Computed properties of Al5In3P3As2Sb3 (Pm)

This crystal was derived from In8P3As2Sb3 (Pm; itself made from In4P3As by substitution) by replacing 62.5% of the In by Al in an ordered pattern.

Structure relaxed by r2SCAN in the program VASP. Also run on that structure: the hybrid HSE06+D3(BJ) (VASP). Relaxed separately: PBEsol (VASP).

Computing times, on virtual CPUs of a shared Intel Xeon server
Method | k-points | One run
r2SCAN (VASP) | 3×3×3 | not given
r2SCAN (GPAW) | 3×3×3 | 17 min on 8 CPUs
PBEsol (VASP) | 3×3×3 | not given
mBJ (VASP) | 3×3×3 | not given
HSE06+D3(BJ) (VASP) | 2×2×2 | not given
One run is the wall time to compute the 16-atom cell from scratch, at fixed geometry with those k-points, plus any analysis of its bands, orbitals and charges, which differs between methods.

The formation energy's elemental references include orthorhombic P.

Method | Band gap (eV) | Formation energy (eV/atom) | Volume per atom (Å³) | Harmonic-mean electron mass (m_e)
r2SCAN | 0.51 | −0.385 | 26.14 | 0.132
HSE06+D3(BJ) | 0.83 | n/a | n/a | n/a
PBEsol | 0.10 | −0.223 | 25.95 | n/a

In r2SCAN the gap is direct; the valence edge is mainly Sb p; the conduction edge is mainly In s, As s and Al s.

At 0 K, the machine-learned potential PET-OMAD-S finds no imaginary vibration at the zone centre. Its r2SCAN energy of mixing from In8P3As2Sb3 and Al8P3As2Sb3 in the Pm structure is +17 meV/atom.

The crystal is monoclinic (Pm). Its primitive cell in POSCAR format:
Al5In3P3As2Sb3
1.0
0 -2.3953 6.8509
8.3594 0 0
0 7.2968 0.0198
P As In Al Sb
3 2 3 5 3
Direct
0.8662 0 0.6096
0.3862 0.5 0.1123
0.8894 0.5 0.6137
0.3698 0.2429 0.6307
0.3698 0.7571 0.6307
0.9876 0 0.9781
0.0185 0.5 0.9835
0.5052 0.5 0.4915
0.0016 0.2473 0.5192
0.4868 0.266 0.9895
0.511 0 0.5228
0.0016 0.7527 0.5192
0.4868 0.734 0.9895
0.3885 0 0.1345
0.8655 0.2564 0.1374
0.8655 0.7436 0.1374